Al4NPAs2 (Amm2)

Al4NPAs2 was derived from Ga4NPAs2 (Amm2; itself made from GaAs by substitution) by replacing Ga by Al.

Our DFT code relaxed the cell in r2SCAN, with our DFT code's soft PAW datasets, plane waves to 500 eV, Gaussian smearing of 0.1 eV. A copy was also relaxed with PBEsol (our DFT code) and the machine-learned potential PET-MAD-S 1.6.

Computing times, on virtual CPUs of a shared Intel Xeon server
Method | k-points | One run
r2SCAN (our DFT code) | 11×7×7 | 3.7 min on 1 CPU
PBEsol (our DFT code) | 11×7×7 | 3 min on 1 CPU
OFR2 (VASP) | 11×7×7 | not given
r2SCAN (our DFT code, second run) | 11×7×7 | 2.8 min on 1 CPU
HISS (our DFT code) | 10×7×7 | 2.8 min on 8 CPUs
HSE06 (our DFT code) | 10×7×7 | 2.6 min on 8 CPUs
PET-MAD-S 1.6 | n/a | under 1 s on 1 CPU
One run is the wall time to compute the 8-atom cell from scratch, at fixed geometry with those k-points, plus any analysis of its bands, orbitals and charges, which differs between methods.

The formation energy's elemental references include orthorhombic P. The hardness isn't simulated, but is estimated as 0.151 times the shear modulus, by Teter's empirical rule. In tests on known covalent crystals, that was typically within 20% of the measured hardness, and at times 50% off. It leaves out the hardening of real samples by alloying, dopants and other defects.

data_Al4NPAs2
_symmetry_space_group_name_H-M 'Amm2'
_symmetry_Int_Tables_number 38
_cell_length_a 3.747
_cell_length_b 7.518
_cell_length_c 10.564
_cell_angle_alpha 90
_cell_angle_beta 90
_cell_angle_gamma 90
loop_
_atom_site_label
_atom_site_fract_x
_atom_site_fract_y
_atom_site_fract_z
N1 0.5 0 0.3723
P1 0.5 0 0.8701
Al1 0 0 0.9959
Al2 0.5 0.218 0.2678
Al3 0 0 0.4732
As1 0 0.2532 0.1265

At 0 K, r2SCAN finds no imaginary vibration at the zone centre.

Property | Method and value
Formation energy (eV/atom) | r2SCAN gives −0.628, PBEsol gives −0.478, PET-MAD-S 1.6 gives −0.621
Volume per atom (Å³) | r2SCAN gives 18.60, PBEsol gives 18.51, PET-MAD-S 1.6 gives 18.65
Bulk modulus (GPa) | PBEsol gives 88, PET-MAD-S 1.6 gives 87
Vickers hardness estimate (GPa) | PBEsol gives 6.3, PET-MAD-S 1.6 gives 7.5

It has no band gap in r2SCAN. It has none in HSE06 either. The hybrid HISS in our DFT code disagrees on the band gap, giving 0.40 eV.